Orthorhombic Mg2SnSiN4 from first principles

Mg2SnSiN4 was derived from Mg2SnSiN4 (I-4; itself made from MgSiN2 by substitution) by rearranging the Mg and Sn atoms into a pattern of space group Ama2.

PBEsol: plane-wave DFT (VASP), gave the structure
HSE06@PBE: hybrid DFT (GPAW), at the PBEsol geometry
PET-OMat-S+D3(BJ): machine-learned potential, relaxed for itself

Computing times, on virtual CPUs of a shared server
Method | k-points | One run
PBEsol (VASP) | 5×5×4 | not given
HSE06@PBE (GPAW) | 3×3×2 | 4.2 min on 4 CPUs
PET-OMat-S+D3(BJ) | n/a | under 1 s on 1 CPU
One run is the wall time to compute the 16-atom cell from scratch, at fixed geometry with those k-points, plus any analysis of its bands, orbitals and charges, which differs between methods.

The crystal is orthorhombic (Ama2). Its primitive cell in extended XYZ format, in Å:
16
Lattice="-2.3626 2.3626 4.394 2.3626 -2.3626 4.394 4.7123 4.7123 0" pbc="T T T"
N 1.323 1.024 3.206
N 3.66 3.4 7.55
N 0.995 3.419 5.592
N 5.775 3.351 5.592
N 1.043 1.304 7.55
N 3.38 3.679 3.206
N -1.072 1.353 5.592
N 3.709 1.284 5.592
Mg 4.708 4.708 8.711
Mg 2.342 0.005 6.604
Mg 2.361 4.698 6.604
Mg 2.352 2.352 8.711
Sn 2.352 2.352 4.484
Sn 4.708 4.708 4.484
Si 0.054 2.293 6.595
Si 4.649 2.41 6.595

At 0 K, PET-OMat-S+D3(BJ) finds no imaginary vibration at the zone centre. In PBEsol another ordering, of space group I-4, lies 63 meV/atom lower.

Property | Method and value
Band gap (eV) | PBEsol gives 0.81, HSE06@PBE gives 2.17
Formation energy (eV/atom) | PBEsol gives −0.795, PET-OMat-S+D3(BJ) gives −0.841
Volume per atom (Å³) | PBEsol gives 12.23, PET-OMat-S+D3(BJ) gives 12.23
Bulk modulus (GPa) | PET-OMat-S+D3(BJ) gives 146

In PBEsol the gap is direct in this ordered cell; the valence edge is mainly N p; the conduction edge is mainly N s and Sn s.